Monoclinic TiVS4 from first principles

The starting structure is that of VTe2 (P-3m1), with half of the V replaced by Ti and Te replaced by S in one ordered arrangement.

PBE+D3(BJ): plane-wave DFT (GPAW), gave the structure
LDA: plane-wave DFT (VASP), at the PBE+D3(BJ) geometry
LDA (VWN): all-electron DFT (FLEUR), at the PBE+D3(BJ) geometry

Computing times, on virtual CPUs of a shared server
Method | k-points | One run
PBE+D3(BJ) (GPAW) | 6×11×7 | 3.4 min on 8 CPUs
LDA (VASP) | 6×11×7 | not given
LDA (VWN) (FLEUR) | 6×11×7 | not given
One run is the wall time to compute the 6-atom cell from scratch, at fixed geometry with those k-points, plus any analysis of its bands, orbitals and charges, which differs between methods.

The density of states is a broadened average over interpolated bands, and can be 20% or more from the value at the Fermi level itself. The formation energy's elemental references include the S8 molecule. The spins were started parallel, and another order may lie lower. The k-mesh alone can make changes of about 3% in the density of states, so its trend here is hardly resolved.

The crystal is monoclinic (P2/m). Its primitive cell in JSON:
{"lattice_angstrom": [[5.6326, 0.0, 0.001], [0.0, 3.2474, 0.0], [0.0014, 0.0, 5.5382]], "species": ["S", "S", "S", "S", "Ti", "V"], "fractional": [[0.3278, 0.0, 0.7354], [0.1607, 0.5, 0.2615], [0.8393, 0.5, 0.7385], [0.6722, 0.0, 0.2646], [0.5, 0.5, 0.0], [0.0, 0.0, 0.0]]}

Formation energy (eV/atom): PBE+D3(BJ) gives −1.186
Spin moment per atom (μB): PBE+D3(BJ) gives 0.08, LDA gives 0.00, LDA (VWN) gives 0.00
Volume per atom (Å³): PBE+D3(BJ) gives 16.88
Density of states at E_F (states/eV per atom): PBE+D3(BJ) gives 0.57, LDA gives 0.59, LDA (VWN) gives 0.59

It has no band gap in PBE+D3(BJ), and the states at the Fermi level are mainly V d and S p. Local-orbital PBE in the program CP2K has no result, as it didn't converge within the allowed steps.